Relaxed structures: MoPO4

In MoPO4 at 15 GPa, every Mo atom was replaced by Cr or W. Each began in the structure of MoPO4, and the atoms and the lattice relaxed at 15 GPa within its symmetry.

MoPO4 (Cmcm), at 15 GPa, spin-polarized, not the ground state, relaxed in r2SCAN (VASP):
{"group": "Cmcm", "cell": {"a": 5.21, "b": 7.293, "c": 6.549}, "sites": [["Mo", "4a", 0, 0, 0], ["O", "8f", 0, 0.2777, 0.5509], ["O", "8g", 0.2452, 0.4995, 0.25], ["P", "4c", 0, 0.3795, 0.75]]}

MoPO4 (Cmcm), at 15 GPa, spin-polarized, not the ground state, relaxed in PBEsol (VASP):
{"group": "Cmcm", "cell": {"a": 5.197, "b": 7.239, "c": 6.515}, "sites": [["Mo", "4a", 0, 0, 0], ["O", "8f", 0, 0.2781, 0.5476], ["O", "8g", 0.2477, 0.4966, 0.25], ["P", "4c", 0, 0.3802, 0.75]]}

CrPO4 (Cmcm), at 15 GPa, spin-polarized, relaxed in r2SCAN (VASP):
{"group": "Cmcm", "cell": {"a": 5.121, "b": 7.428, "c": 5.905}, "sites": [["Cr", "4a", 0, 0, 0], ["O", "8f", 0, 0.2558, 0.5328], ["O", "8g", 0.2456, 0.483, 0.75], ["P", "4c", 0, 0.3592, 0.75]]}

CrPO4 (Cmcm), at 15 GPa, spin-polarized, relaxed in PBEsol (VASP):
{"group": "Cmcm", "cell": {"a": 5.11, "b": 7.407, "c": 5.87}, "sites": [["Cr", "4a", 0, 0, 0], ["O", "8f", 0, 0.2553, 0.5292], ["O", "8g", 0.2471, 0.4847, 0.75], ["P", "4c", 0, 0.3586, 0.75]]}

WPO4 (Cmcm), at 15 GPa, relaxed in r2SCAN (VASP) (doubtful: the cells may be in different spin or electronic states, so their differences needn't come from the stated change):
{"group": "Cmcm", "cell": {"a": 5.678, "b": 7.92, "c": 5.281}, "sites": [["O", "8f", 0, 0.2559, 0.5104], ["O", "8g", 0.2154, 0.4793, 0.75], ["P", "4c", 0, 0.3593, 0.75], ["W", "4a", 0, 0, 0]]}

WPO4 (Cmcm), at 15 GPa, relaxed in PBEsol (VASP) (doubtful: the cells may be in different spin or electronic states, so their differences needn't come from the stated change):
{"group": "Cmcm", "cell": {"a": 5.65, "b": 7.9, "c": 5.268}, "sites": [["O", "8f", 0, 0.2561, 0.5071], ["O", "8g", 0.2171, 0.4821, 0.75], ["P", "4c", 0, 0.3591, 0.75], ["W", "4a", 0, 0, 0]]}

WPO4 (Cmcm), at 15 GPa, relaxed in N12 (VASP) (doubtful: the cells may be in different spin or electronic states, so their differences needn't come from the stated change):
{"group": "Cmcm", "cell": {"a": 5.629, "b": 7.902, "c": 5.264}, "sites": [["O", "8f", 0, 0.2548, 0.5124], ["O", "8g", 0.2163, 0.4774, 0.75], ["P", "4c", 0, 0.3582, 0.75], ["W", "4a", 0, 0, 0]]}
